Relaxed structures: Co2MnGa

One point defect at a time was put into Co2MnGa: Co vacancy; Ga-on-Co antisite. The perfect cell has 32 atoms. Its lattice was held, and the atoms relaxed.

A neutral Co vacancy in Co2MnGa (Fm-3m), 32-atom cell, spin-polarized, relaxed in PBEsol (Quantum ESPRESSO):
{"group": "F-43m", "cell": {"a": 11.257}, "sites": [["Co", "4b", 0, 0, 0.5], ["Co", "4c", 0.25, 0.25, 0.25], ["Co", "4d", 0.25, 0.25, 0.75], ["Co", "24f", 0, 0, 0.2541], ["Co", "24g", 0.0015, 0.25, 0.25], ["Ga", "16e", 0.1194, 0.1194, 0.1194], ["Ga", "16e", 0.1259, 0.1259, 0.6259], ["Mn", "16e", 0.1215, 0.3785, 0.6215], ["Mn", "16e", 0.126, 0.126, 0.374]]}

A neutral Ga-on-Co antisite in Co2MnGa (Fm-3m), 32-atom cell, spin-polarized, relaxed in PBEsol (Quantum ESPRESSO):
{"group": "F-43m", "cell": {"a": 11.257}, "sites": [["Co", "4b", 0, 0, 0.5], ["Co", "4c", 0.25, 0.25, 0.25], ["Co", "4d", 0.25, 0.25, 0.75], ["Co", "24f", 0, 0, 0.2487], ["Co", "24g", 0.0003, 0.25, 0.75], ["Ga", "4a", 0, 0, 0], ["Ga", "16e", 0.1246, 0.1246, 0.6246], ["Ga", "16e", 0.1292, 0.1292, 0.1292], ["Mn", "16e", 0.1243, 0.1243, 0.3757], ["Mn", "16e", 0.1268, 0.1268, 0.8732]]}
